Relaxed structures: CdHg3S4

In CdHg3S4, one Cd atom in 4 was replaced by Cu, In or Sb. All runs used one cell of 32 atoms, in which the atoms and the lattice relaxed.

CdHg3S4 (I-42m), relaxed in SG4 (VASP):
{"group": "I-42m", "cell": {"a": 5.877, "c": 11.731}, "sites": [["Cd", "2b", 0, 0, 0.5], ["Hg", "2a", 0, 0, 0], ["Hg", "4d", 0, 0.5, 0.25], ["S", "8i", 0.2487, 0.2487, 0.6244]]}

Cu substituting for Cd in CdHg3S4 (I-42m), 1 in 4, relaxed in r2SCAN (VASP):
{"group": "I-4m2", "cell": {"a": 8.267, "c": 23.698}, "sites": [["Cd", "2b", 0, 0, 0.5], ["Cd", "2c", 0, 0.5, 0.25], ["Cd", "2d", 0, 0.5, 0.75], ["Cu", "2a", 0, 0, 0], ["Hg", "4e", 0, 0, 0.2544], ["Hg", "4f", 0, 0.5, 0.0037], ["Hg", "16j", 0.242, 0.245, 0.1222], ["S", "8i", 0, 0.2273, 0.0557], ["S", "8i", 0, 0.2481, 0.8113], ["S", "8i", 0, 0.2506, 0.5619], ["S", "8i", 0, 0.2557, 0.3152]]}

Cu substituting for Cd in CdHg3S4 (I-42m), 1 in 4, relaxed in PBEsol (Quantum ESPRESSO):
{"group": "I-4m2", "cell": {"a": 8.185, "c": 23.492}, "sites": [["Cd", "2b", 0, 0, 0.5], ["Cd", "2c", 0, 0.5, 0.25], ["Cd", "2d", 0, 0.5, 0.75], ["Cu", "2a", 0, 0, 0], ["Hg", "4e", 0, 0, 0.2539], ["Hg", "4f", 0, 0.5, 0.0035], ["Hg", "16j", 0.2418, 0.2456, 0.1223], ["S", "8i", 0, 0.2271, 0.0555], ["S", "8i", 0, 0.2481, 0.8115], ["S", "8i", 0, 0.2507, 0.562], ["S", "8i", 0, 0.2552, 0.3152]]}

Cu substituting for Cd in CdHg3S4 (I-42m), 1 in 4, relaxed in SG4 (VASP):
{"group": "I-4m2", "cell": {"a": 8.191, "c": 23.508}, "sites": [["Cd", "2b", 0, 0, 0.5], ["Cd", "2c", 0, 0.5, 0.25], ["Cd", "2d", 0, 0.5, 0.75], ["Cu", "2a", 0, 0, 0], ["Hg", "4e", 0, 0, 0.2539], ["Hg", "4f", 0, 0.5, 0.0034], ["Hg", "16j", 0.2418, 0.2456, 0.1223], ["S", "8i", 0, 0.2273, 0.0556], ["S", "8i", 0, 0.248, 0.8115], ["S", "8i", 0, 0.2508, 0.562], ["S", "8i", 0, 0.2552, 0.3152]]}

In substituting for Cd in CdHg3S4 (I-42m), 1 in 4, relaxed in r2SCAN (VASP):
{"group": "I-4m2", "cell": {"a": 8.409, "c": 23.755}, "sites": [["Cd", "2b", 0, 0, 0.5], ["Cd", "2c", 0, 0.5, 0.25], ["Cd", "2d", 0, 0.5, 0.75], ["Hg", "4e", 0, 0, 0.2528], ["Hg", "4f", 0, 0.5, 0.5023], ["Hg", "16j", 0.2464, 0.2529, 0.6261], ["In", "2a", 0, 0, 0], ["S", "8i", 0, 0.2437, 0.0609], ["S", "8i", 0, 0.2472, 0.562], ["S", "8i", 0, 0.2496, 0.811], ["S", "8i", 0, 0.2546, 0.3132]]}

In substituting for Cd in CdHg3S4 (I-42m), 1 in 4, relaxed in PBEsol (Quantum ESPRESSO):
{"group": "I-4m2", "cell": {"a": 8.327, "c": 23.526}, "sites": [["Cd", "2b", 0, 0, 0.5], ["Cd", "2c", 0, 0.5, 0.25], ["Cd", "2d", 0, 0.5, 0.75], ["Hg", "4e", 0, 0, 0.2524], ["Hg", "4f", 0, 0.5, 0.5022], ["Hg", "16j", 0.2467, 0.2526, 0.626], ["In", "2a", 0, 0, 0], ["S", "8i", 0, 0.2456, 0.0614], ["S", "8i", 0, 0.2474, 0.5621], ["S", "8i", 0, 0.2496, 0.8111], ["S", "8i", 0, 0.254, 0.3131]]}

In substituting for Cd in CdHg3S4 (I-42m), 1 in 4, relaxed in SG4 (VASP):
{"group": "I-4m2", "cell": {"a": 8.334, "c": 23.546}, "sites": [["Cd", "2b", 0, 0, 0.5], ["Cd", "2c", 0, 0.5, 0.25], ["Cd", "2d", 0, 0.5, 0.75], ["Hg", "4e", 0, 0, 0.2526], ["Hg", "4f", 0, 0.5, 0.5022], ["Hg", "16j", 0.2467, 0.2527, 0.626], ["In", "2a", 0, 0, 0], ["S", "8i", 0, 0.2456, 0.0613], ["S", "8i", 0, 0.2475, 0.5621], ["S", "8i", 0, 0.2494, 0.8111], ["S", "8i", 0, 0.254, 0.3132]]}

Sb substituting for Cd in CdHg3S4 (I-42m), 1 in 4, relaxed in r2SCAN (VASP):
{"group": "I-4m2", "cell": {"a": 8.443, "c": 23.874}, "sites": [["Cd", "2b", 0, 0, 0.5], ["Cd", "2c", 0, 0.5, 0.25], ["Cd", "2d", 0, 0.5, 0.75], ["Hg", "4e", 0, 0, 0.2499], ["Hg", "4f", 0, 0.5, 0.5037], ["Hg", "16j", 0.2428, 0.2497, 0.6276], ["S", "8i", 0, 0.2463, 0.562], ["S", "8i", 0, 0.2519, 0.3115], ["S", "8i", 0, 0.252, 0.8118], ["S", "8i", 0, 0.2573, 0.0646], ["Sb", "2a", 0, 0, 0]]}

Sb substituting for Cd in CdHg3S4 (I-42m), 1 in 4, relaxed in PBEsol (Quantum ESPRESSO):
{"group": "I-4m2", "cell": {"a": 8.357, "c": 23.647}, "sites": [["Cd", "2b", 0, 0, 0.5], ["Cd", "2c", 0, 0.5, 0.25], ["Cd", "2d", 0, 0.5, 0.75], ["Hg", "4e", 0, 0, 0.2501], ["Hg", "4f", 0, 0.5, 0.5038], ["Hg", "16j", 0.2434, 0.2501, 0.6274], ["S", "8i", 0, 0.2464, 0.5622], ["S", "8i", 0, 0.2515, 0.8117], ["S", "8i", 0, 0.2517, 0.3116], ["S", "8i", 0, 0.2589, 0.0649], ["Sb", "2a", 0, 0, 0]]}

Sb substituting for Cd in CdHg3S4 (I-42m), 1 in 4, relaxed in SG4 (VASP):
{"group": "I-4m2", "cell": {"a": 8.363, "c": 23.664}, "sites": [["Cd", "2b", 0, 0, 0.5], ["Cd", "2c", 0, 0.5, 0.25], ["Cd", "2d", 0, 0.5, 0.75], ["Hg", "4e", 0, 0, 0.2504], ["Hg", "4f", 0, 0.5, 0.5037], ["Hg", "16j", 0.2434, 0.2503, 0.6274], ["S", "8i", 0, 0.2465, 0.5621], ["S", "8i", 0, 0.2512, 0.8117], ["S", "8i", 0, 0.2519, 0.3118], ["S", "8i", 0, 0.2583, 0.0647], ["Sb", "2a", 0, 0, 0]]}
